HoMn6Ge6 (P6/mmm)

The starting structure is Materials Project mp-1104742.

Method
VASP relaxed the atoms and the lattice in PBE, with PBE PAW potentials (Mn_pv, Ge_d, Ho_3), a 520 eV cutoff, Gaussian smearing of 0.1 eV and 6×6×2 k-points along the computed cell's own vectors. The spins are collinear and spin–orbit coupling is left out, so no moment has an orbital part. An atom's moment is the part within a sphere round it, so the atoms' moments needn't add up to the cell's. In a test, such moments on V to Ni lay typically 0.2 to 0.4 μB from measured ordered moments. In a test, a search of spin orders like the one below ended with antiparallel spins for three in four known antiferromagnets, and with parallel ones for seven in eight ferromagnets.

Computing times, on virtual CPUs of a shared server
Method | k-points | Work | Runs | Total CPU time
PBE (VASP) | 6×6×2 | 1 cell of 26 atoms, relaxed | 7 | 7.6 h
A total includes any relaxation, mostly from another method's geometry, and further runs for band edges, spin states, other properties or references, whose cells and meshes can differ.

The 4f electrons of Ho are frozen in the core, as in Ho³⁺, so no computed moment includes theirs. By Hund's rules the free ion has 10 μB, from spin and orbit together, and a crystal's field can lower that. The PBE formation energy is against the pure elements, each relaxed by the same method, and has no fitted corrections. In a test on known compounds, such values lay typically 0.05 eV per atom from measured enthalpies, and over 0.18 in one case of ten. It doesn't show whether the crystal is stable against other compounds.

Structure
The crystal is hexagonal (P6/mmm). Its 26-atom cell in JSON:
{"lattice_angstrom": [[5.1818, 0.0, 0.0], [-2.5909, 4.4876, 0.0], [0.0, 0.0, 16.2427]], "species": ["Mn", "Mn", "Mn", "Mn", "Mn", "Mn", "Mn", "Mn", "Mn", "Mn", "Mn", "Mn", "Ge", "Ge", "Ge", "Ge", "Ge", "Ge", "Ge", "Ge", "Ge", "Ge", "Ge", "Ge", "Ho", "Ho"], "fractional": [[0.5, 0.5, 0.3748], [0.5, 0.0, 0.3748], [0.0, 0.5, 0.3748], [0.5, 0.5, 0.1252], [0.5, 0.0, 0.1252], [0.0, 0.5, 0.1252], [0.5, 0.5, 0.8748], [0.5, 0.0, 0.8748], [0.0, 0.5, 0.8748], [0.5, 0.5, 0.6252], [0.5, 0.0, 0.6252], [0.0, 0.5, 0.6252], [0.6667, 0.3333, 0.0], [0.3333, 0.6667, 0.0], [0.6667, 0.3333, 0.25], [0.3333, 0.6667, 0.25], [0.0, 0.0, 0.328], [0.0, 0.0, 0.172], [0.6667, 0.3333, 0.5], [0.3333, 0.6667, 0.5], [0.6667, 0.3333, 0.75], [0.3333, 0.6667, 0.75], [0.0, 0.0, 0.828], [0.0, 0.0, 0.672], [0.0, 0.0, 0.0], [0.0, 0.0, 0.5]]}

Spin moments in μB, without the 4f electrons of Ho, in the same order of atoms:
PBE: 2.10 2.10 2.10 2.10 2.10 2.10 −2.10 −2.10 −2.10 −2.10 −2.10 −2.10 0.00 0.00 −0.11 −0.11 −0.10 −0.10 0.00 0.00 0.11 0.11 0.10 0.10 0.00 0.00

Results
Net spin moment of the 26-atom cell, without the 4f electrons of Ho: PBE gives 0.00 μB
Formation energy: PBE gives −0.311 eV/atom
Volume: PBE gives 14.53 Å³ per atom

In PBE the state given has antiparallel spins that cancel, and no gap or one of under 0.1 eV. Its spins started with sizes of 4 μB on Mn. The cell was doubled to hold this order. The crystal was first relaxed from a start with parallel spins, and two other patterns of signs were then tried at that geometry. The lower lay 4 meV per atom of Mn below the first state, so it was relaxed in its turn and is the one given. The first had parallel spins, with a net moment of 23.13 μB for this cell. So small a difference leaves the true order open. The relaxation kept the symmetry of the atoms and their starting spins. Any distortions of under 0.02 Å were then averaged out.

Experiment
The measured lattice constant a is 5.23 Å (quoted by Mazet, 2000), while PBE gives 5.182 Å. The measured lattice constant c is 8.155 Å (quoted by Mazet, 2000), while PBE gives 8.121 Å. The measured ordered moment of Mn is 1.94 μB at 2 K (quoted by Mazet, 2000; it includes the orbital moment).